Crystal record: Mo6SiAs (Pm-3)

Mo6SiAs was built from V6SiAs (Pm-3; itself made from V3Si by substitution) by replacing V by Mo.

How was it computed?
PBE: plane-wave DFT (Quantum ESPRESSO), gave the structure
MACE-MPA-0: machine-learned potential, relaxed for itself

Computing times, on virtual CPUs of a shared server
Method | k-points | One run
PBE (Quantum ESPRESSO) | 8×8×8 | 2.3 min on 2 CPUs
r2SCAN (VASP) | 8×8×8 | not given
MACE-MPA-0 | n/a | under 1 s on 1 CPU
One run is the wall time to compute the 8-atom cell from scratch, at fixed geometry with those k-points, plus any analysis of its bands, orbitals and charges, which differs between methods.

The density of states is a broadened average over interpolated bands, and can be 20% or more from the value at the Fermi level itself.

Where are the atoms?
The crystal is cubic (Pm-3). Its primitive cell in JSON:
{"lattice_angstrom": [[4.93, 0.0, 0.0], [0.0, 3.486, 3.486], [0.0, -3.486, 3.486]], "species": ["Si", "Mo", "Mo", "Mo", "Mo", "Mo", "Mo", "As"], "fractional": [[0.0, 0.0, 0.0], [0.5, 0.0, 0.7522], [0.5, 0.0, 0.2478], [0.2478, 0.5, 0.0], [0.7522, 0.5, 0.0], [0.0, 0.7522, 0.5], [0.0, 0.2478, 0.5], [0.5, 0.5, 0.5]]}

What does the calculation predict?
Formation energy (eV/atom): PBE gives −0.170, MACE-MPA-0 gives −0.159
Volume per atom (Å³): PBE gives 14.98, MACE-MPA-0 gives 15.12
Bulk modulus (GPa): MACE-MPA-0 gives 274
Density of states at E_F (states/eV per atom): PBE gives 0.51

It has no band gap in PBE, and the states at the Fermi level are mainly Mo d.

What is known of its stability?
At 0 K, MACE-MPA-0 finds no imaginary vibration in a supercell of 64 atoms.